Computed properties of Sr2YCu2SbO8 (P4/mmm)

Sr2YCu2SbO8 was modelled from Sr2YCu2NbO8 (P4/mmm) by replacing Nb by Sb.

How was it computed?
The geometry is from r2SCAN (VASP, 520 eV cutoff) under symmetry constraints. Values from PBEsol (VASP) and the machine-learned potential SevenNet-l3i5 follow a separate relaxation.

Computing times, on virtual CPUs of a shared AMD EPYC server
Method | k-points | One run
r2SCAN (VASP) | 8×8×3 | not given
PBEsol (VASP) | 8×8×3 | not given
r2SCAN+rVV10 (VASP) | 8×8×3 | not given
SevenNet-l3i5 | n/a | under 1 s on 1 CPU
PBEsol+DMFT (w2dynamics) | 10×10×4 | 28 min on 8 CPUs
One run is the wall time to compute the 14-atom cell from scratch, at fixed geometry with those k-points, plus any analysis of its bands, orbitals and charges, which differs between methods. DMFT's k-points and times are for primitive cells, which can have fewer atoms, and one run covers its bands and all the iterations of its loop.

A machine-learned potential finds that this structure, once disturbed, distorts and gains at least 16 meV per atom. Optical values are for the mean permittivity over polarisations, from direct transitions, broadened by 0.1 eV or more, and lack excitons, local fields and phonons. They have a k-mesh of their own (16×16×6), which can leave them a few per cent off. Free electrons have Gaussian fillings of 0.2 eV here, and an assumed damping of 0.1 eV. In tests on transparent crystals, the index at 589 nm was typically 11% too high in PBEsol and 6% too high in r2SCAN. In tests on known metals, the reflectance of orange or red light was typically 5 points off, but up to 30 in coloured ones such as copper and gold. In tests on known crystals, the index and extinction at 193 nm were typically 0.1 off, and at times 0.6.

What does the calculation predict?
Formation energy (eV/atom): r2SCAN gives −2.300, PBEsol gives −2.126, SevenNet-l3i5 gives −2.002
Volume per atom (Å³): r2SCAN gives 12.43, PBEsol gives 12.30, SevenNet-l3i5 gives 12.85
Reflectance at 589 nm (%): r2SCAN gives 3.0, PBEsol gives 6.7
Refractive index at 589 nm: r2SCAN gives 1.35, PBEsol gives 1.65
Extinction coefficient at 193 nm: r2SCAN gives 0.48, PBEsol gives 0.64

It has no band gap in r2SCAN, and the states at the Fermi level are mainly Cu d and O p. The hybrid HSE06 in the program VASP has no result, as it failed a test of convergence. Dynamical mean-field theory (PBEsol+DMFT in w2dynamics; U = 9.4 eV and J = 0.98 eV on Cu d; a static U of 8 eV on O p and 2 eV on Sb p) describes the paramagnet at 600 K. Such results depend on U and J, and a gap is typically 0.6 eV off. The paramagnet is an insulator, whose states are 74% Cu d just below the gap and 81% just above. It has a gap of about 0.8 eV and unscreened d moments of up to 0.8 μB.

What is known of its stability?
At 0 K, SevenNet-l3i5 finds it unstable, with imaginary vibration in a supercell of 56 atoms (down to 223i cm⁻¹).

Where are the atoms?
{"space_group": "P4/mmm (No. 123)", "abc_angstrom": [3.887, 3.887, 11.514], "angles": [90, 90, 90], "sites": [["O", "2e", 0, 0.5, 0.5], ["O", "2h", 0.5, 0.5, 0.3309], ["O", "4i", 0, 0.5, 0.1246], ["Cu", "2h", 0.5, 0.5, 0.1362], ["Sr", "2g", 0, 0, 0.302], ["Y", "1a", 0, 0, 0], ["Sb", "1d", 0.5, 0.5, 0.5]]}